Relaxed structures: CdMg3O4

Shear strain was applied to CdMg3O4 between [0001] and [11-20]. The strain is the decrease of the right angle between them, in hundredths of a radian. Indices refer to the conventional cell of the ordered crystal (P3m1). Only the atoms relaxed in the strained cells.

CdMg3O4 (P3m1), +1.8% shear strain between [0001] and [11-20], relaxed in PBE (VASP):
8
Lattice="0.0151 1.6826 -2.9144 0.0151 1.6826 2.9144 10.8661 0.0978 0" pbc="T T T"
Mg 0.185 1.702 -0.971
O 3.316 1.704 -0.972
Mg 5.301 1.711 -0.972
O 9.068 1.769 -0.971
O 0.747 0.016 0
Mg 2.729 0.024 0
Cd 8.085 0.096 0
O 5.859 3.391 0

CdMg3O4 (P3m1), +3.6% shear strain between [0001] and [11-20], relaxed in PBE (VASP):
8
Lattice="0.0303 1.6826 -2.9144 0.0303 1.6826 2.9144 10.8661 0.1956 0" pbc="T T T"
Mg 0.2 1.721 -0.971
O 3.331 1.725 -0.972
Mg 5.316 1.74 -0.973
O 9.083 1.856 -0.971
O 0.747 0.032 0.001
Mg 2.729 0.049 0
Cd 8.085 0.191 0.001
O 5.89 3.416 -0.002

CdMg3O4 (P3m1), +5.4% shear strain between [0001] and [11-20], relaxed in PBE (VASP):
8
Lattice="0.0454 1.6826 -2.9144 0.0454 1.6826 2.9144 10.8661 0.2934 0" pbc="T T T"
Mg 0.214 1.74 -0.97
O 3.347 1.747 -0.972
Mg 5.331 1.77 -0.975
O 9.098 1.94 -0.971
O 0.747 0.047 0.003
Mg 2.729 0.074 0
Cd 8.084 0.284 0.001
O 5.923 3.443 -0.002
